Fe7Ru (Fm-3m)

Fe7Ru was modelled from Fe (Fm-3m) by replacing 12.5% of the Fe by Co in an ordered pattern, then replacing Co by Ru.

Method
r2SCAN: meta-GGA DFT (our DFT code), gave the structure
HSE06: hybrid DFT (our DFT code), relaxed for itself
PBEsol: plane-wave DFT (our DFT code), relaxed for itself
SevenNet-l3i5: machine-learned potential, relaxed for itself

Computing times, on virtual CPUs of a shared Intel Xeon server
Method | k-points | One run
r2SCAN (our DFT code) | 9×9×9 | 2.6 min on 1 CPU
r2SCAN (GPAW) | 9×9×9 | not given
PBEsol (our DFT code) | 9×9×9 | 1.8 min on 1 CPU
OFR2 (VASP) | 9×9×9 | not given
r2SCAN+rVV10 (our DFT code) | 9×9×9 | 86 s on 1 CPU
HSE06 (our DFT code) | 7×7×7 | 1.7 min on 12 CPUs
HSE12s (our DFT code) | 7×7×7 | 2.5 min on 12 CPUs
SevenNet-l3i5 | n/a | 1 s on 1 CPU
One run is the wall time to compute the 8-atom cell from scratch, at fixed geometry with those k-points, plus any analysis of its bands, orbitals and charges, which differs between methods.

r2SCAN tends to overstate a metal's moments. HSE06 tends to make a metal's bands too wide and its moments too large, so a GGA is often nearer to measurement. The density of states is a broadened average over interpolated bands, and can be 20% or more from the value at the Fermi level itself. The spins were started parallel, and another order may lie lower. A review of the runs doubts the density of states from r2SCAN (our DFT code) and r2SCAN+rVV10 (our DFT code), as the average over energy may be far from the value at the Fermi level itself, and can even change the other way.

Structure
The crystal is cubic (Fm-3m). Its primitive cell in POSCAR format:
Fe7Ru
1.0
0 3.6911 3.6911
3.6911 0 3.6911
3.6911 3.6911 0
Ru Fe
1 7
Direct
0 0 0
0 0 0.5
0 0.5 0
0 0.5 0.5
0.5 0 0
0.5 0 0.5
0.5 0.5 0
0.5 0.5 0.5

Stability
At 0 K, SevenNet-l3i5 finds it unstable, with imaginary vibration in a supercell of 64 atoms (down to 52i cm⁻¹). In r2SCAN it is unstable against its elements.

Properties
Property | Method and value
Formation energy (eV/atom) | r2SCAN gives 0.145, HSE06 gives 0.040, PBEsol gives 0.092, SevenNet-l3i5 gives 0.051
Spin moment per atom (μB) | r2SCAN gives 2.67, HSE06 gives 2.91, PBEsol gives 0.12
Volume per atom (Å³) | r2SCAN gives 12.57, HSE06 gives 13.11, PBEsol gives 10.50, SevenNet-l3i5 gives 11.61
Bulk modulus (GPa) | PBEsol gives 244, SevenNet-l3i5 gives 169
Density of states at E_F (states/eV per atom) | r2SCAN gives 0.82, HSE06 gives 0.54, PBEsol gives 1.51
Shear modulus (GPa) | PBEsol gives 112, SevenNet-l3i5 gives 52

It has no band gap in r2SCAN, and the states at the Fermi level are mainly Fe d. It has none in HSE06 or HSE12s either.